Relaxed structures: RbLaS2

Films of RbLaS2 with (11-20) faces were cut to different thicknesses. Each has the bulk's composition, and bare surfaces. The in-plane lattice was held at the bulk's, and all atoms relaxed.

RbLaS2 (R-3m), relaxed in HSE06 (VASP):
{"group": "R-3m", "cell": {"a": 4.306, "c": 22.976}, "sites": [["La", "3b", 0, 0, 0.5], ["Rb", "3a", 0, 0, 0], ["S", "6c", 0, 0, 0.2327]]}

RbLaS2 (R-3m), relaxed in WC (SIESTA):
{"group": "R-3m", "cell": {"a": 4.281, "c": 22.694}, "sites": [["La", "3b", 0, 0, 0.5], ["Rb", "3a", 0, 0, 0], ["S", "6c", 0, 0, 0.2336]]}

The (11-20) surface of RbLaS2 (R-3m), 4.3 Å film, relaxed in HSE06 (VASP):
8
Lattice="8.0553 0.0164 0 -2.3161 7.0893 0 0 0 15.133" pbc="T T F"
Rb -1.158 3.545 6.36
S 1.803 1.627 6.537
S 3.936 5.478 6.537
La 4.028 0.008 7.044
La 2.87 3.553 8.089
S 5.095 1.934 8.596
S 0.645 5.172 8.596
Rb 0 0 8.773

The (11-20) surface of RbLaS2 (R-3m), 4.3 Å film, relaxed in PBEsol (VASP):
8
Lattice="7.9357 0.0017 0 -2.2946 7.0233 0 0 0 15.133" pbc="T T F"
Rb -1.147 3.512 6.378
S 1.755 1.644 6.575
S 3.886 5.381 6.575
La 3.968 0.001 6.966
La 2.821 3.513 8.166
S 5.034 1.869 8.557
S 0.608 5.156 8.557
Rb 0 0 8.755

The (11-20) surface of RbLaS2 (R-3m), 4.3 Å film, relaxed in r2SCAN (VASP):
8
Lattice="8.0511 0.0104 0 -2.3202 7.1018 0 0 0 15.133" pbc="T T F"
Rb -1.16 3.551 6.348
S 1.789 1.645 6.552
S 3.942 5.467 6.552
La 4.026 0.005 7.005
La 2.865 3.556 8.128
S 5.102 1.916 8.581
S 0.629 5.196 8.581
Rb 0 0 8.785

The (11-20) surface of RbLaS2 (R-3m), 4.3 Å film, relaxed in WC (SIESTA):
8
Lattice="7.956 -0.0007 0 -2.3026 7.0479 0 0 0 15.133" pbc="T T F"
Rb -1.151 3.524 6.383
S 1.748 1.652 6.568
S 3.905 5.395 6.568
La 3.978 0 6.956
La 2.827 3.524 8.177
S 5.057 1.871 8.565
S 0.597 5.176 8.565
Rb 0 0 8.75

The (11-20) surface of RbLaS2 (R-3m), 6.4 Å film, relaxed in HSE06 (VASP):
12
Lattice="8.0553 0.0164 0 -2.3161 7.0893 0 0 0 17.2659" pbc="T T F"
Rb -1.158 3.545 6.337
S 1.945 1.758 6.536
S 3.794 5.347 6.536
La 4.028 0.008 6.708
Rb 0 0 8.633
S 5.174 1.696 8.633
La 2.87 3.553 8.633
S 0.566 5.409 8.633
La 4.028 0.008 10.558
S 1.945 1.758 10.73
S 3.794 5.347 10.73
Rb -1.158 3.545 10.928

The (11-20) surface of RbLaS2 (R-3m), 6.4 Å film, relaxed in PBEsol (VASP):
12
Lattice="7.9357 0.0017 0 -2.2946 7.0233 0 0 0 17.2659" pbc="T T F"
Rb -1.147 3.512 6.39
S 1.897 1.743 6.565
S 3.744 5.282 6.565
La 3.968 0.001 6.702
Rb 0 0 8.633
S 5.096 1.659 8.633
La 2.821 3.513 8.633
S 0.545 5.366 8.633
La 3.968 0.001 10.564
S 1.897 1.743 10.701
S 3.744 5.282 10.701
Rb -1.147 3.512 10.876

The (11-20) surface of RbLaS2 (R-3m), 6.4 Å film, relaxed in r2SCAN (VASP):
12
Lattice="8.0511 0.0104 0 -2.3202 7.1018 0 0 0 17.2659" pbc="T T F"
Rb -1.16 3.551 6.346
S 1.934 1.758 6.537
S 3.796 5.354 6.537
La 4.026 0.005 6.694
Rb 0 0 8.633
S 5.178 1.697 8.633
La 2.865 3.556 8.633
S 0.553 5.415 8.633
La 4.026 0.005 10.572
S 1.934 1.758 10.729
S 3.796 5.354 10.729
Rb -1.16 3.551 10.92

The (11-20) surface of RbLaS2 (R-3m), 6.4 Å film, relaxed in WC (SIESTA):
12
Lattice="7.956 -0.0007 0 -2.3026 7.0479 0 0 0 17.2659" pbc="T T F"
Rb -1.151 3.524 6.399
S 1.896 1.747 6.547
S 3.758 5.301 6.547
La 3.978 0 6.692
Rb 0 0 8.633
S 5.128 1.673 8.633
La 2.827 3.524 8.633
S 0.526 5.374 8.633
La 3.978 0 10.574
S 1.896 1.747 10.719
S 3.758 5.301 10.719
Rb -1.151 3.524 10.867

The (11-20) surface of RbLaS2 (R-3m), 8.5 Å film, relaxed in HSE06 (VASP):
16
Lattice="8.0553 0.0164 0 -2.3161 7.0893 0 0 0 19.3989" pbc="T T F"
Rb -1.158 3.545 6.355
S 1.896 1.749 6.516
S 3.843 5.356 6.516
La 4.028 0.008 6.811
La 2.87 3.553 8.404
Rb 0 0 8.551
S 5.125 1.706 8.628
S 0.614 5.4 8.628
S 1.773 1.855 10.771
Rb -1.158 3.545 10.848
S 3.967 5.251 10.771
La 4.028 0.008 10.994
La 2.87 3.553 12.588
S 5.001 1.812 12.883
S 0.738 5.294 12.883
Rb 0 0 13.044

The (11-20) surface of RbLaS2 (R-3m), 8.5 Å film, relaxed in r2SCAN (VASP):
16
Lattice="8.0511 0.0104 0 -2.3202 7.1018 0 0 0 19.3989" pbc="T T F"
Rb -1.16 3.551 6.359
S 1.883 1.751 6.522
S 3.848 5.361 6.522
La 4.026 0.005 6.782
La 2.865 3.556 8.418
Rb 0 0 8.571
S 5.126 1.7 8.62
S 0.605 5.412 8.62
S 1.765 1.861 10.779
Rb -1.16 3.551 10.828
S 3.966 5.251 10.779
La 4.026 0.005 10.98
La 2.865 3.556 12.617
S 5.008 1.81 12.877
S 0.723 5.302 12.877
Rb 0 0 13.04

The (11-20) surface of RbLaS2 (R-3m), 8.5 Å film, relaxed in WC (SIESTA):
16
Lattice="7.956 -0.0007 0 -2.3026 7.0479 0 0 0 19.3989" pbc="T T F"
Rb -1.151 3.524 6.43
S 1.845 1.737 6.55
S 3.809 5.31 6.55
La 3.978 0 6.787
La 2.827 3.524 8.446
Rb 0 0 8.58
S 5.077 1.675 8.633
S 0.577 5.372 8.633
S 1.728 1.848 10.766
Rb -1.151 3.524 10.818
S 3.925 5.199 10.766
La 3.978 0 10.953
La 2.827 3.524 12.612
S 4.96 1.786 12.849
S 0.693 5.261 12.849
Rb 0 0 12.968
